Crystal record: FeCo2Ni3 (C2/m)

The starting structure is that of Ni (Fm-3m), with 1/6 of the Ni replaced by Fe and 1/3 of the Ni replaced by Co in one ordered arrangement.

The geometry is from PBEsol (our DFT code, 420 eV cutoff) under symmetry constraints. Single-point runs followed with LDA (VASP). Values from the machine-learned potential PET-OMat-S follow a separate relaxation.

Computing times, on virtual CPUs of a shared Intel Xeon (Granite Rapids) server
Method | k-points | One run
PBEsol (our DFT code) | 12×12×8 | 1.7 min on 8 CPUs
LDA (VASP) | 12×12×8 | not given
PET-OMat-S | n/a | under 1 s on 1 CPU
One run is the wall time to compute the 6-atom cell from scratch, at fixed geometry with those k-points, plus any analysis of its bands, orbitals and charges, which differs between methods.

The density of states is a broadened average over interpolated bands, and can be 20% or more from the value at the Fermi level itself. Bulk FeCo2Ni3 was computed with parallel spins. At its relaxed geometry under PBEsol, the lower of two antiparallel starts ends about 70 meV per magnetic atom higher, and no other order was tried.

Property | PBEsol | PET-OMat-S | LDA
Formation energy (eV/atom) | −0.024 | −0.034 | n/a
Spin moment per atom (μB) | 1.32 | n/a | 1.27
Volume per atom (Å³) | 10.54 | 10.96 | n/a
Bulk modulus (GPa) | n/a | 191 | n/a
Density of states at E_F (states/eV per atom) | 1.05 | n/a | 1.19

It has no band gap in PBEsol, and the states at the Fermi level are mainly Co d and Ni d.

At 0 K, PET-OMat-S finds no imaginary vibration in a supercell of 48 atoms.

The crystal is monoclinic (C2/m). Its primitive cell in POSCAR format:
FeCo2Ni3
1.0
3.9461 -1.7213 -0.0448
3.9461 1.7213 -0.0448
-1.6322 0 4.674
Fe Co Ni
1 2 3
Direct
0 0 0
0.6687 0.6687 0.3368
0.3313 0.3313 0.6632
0.6662 0.6662 0.8322
0 0 0.5
0.3338 0.3338 0.1678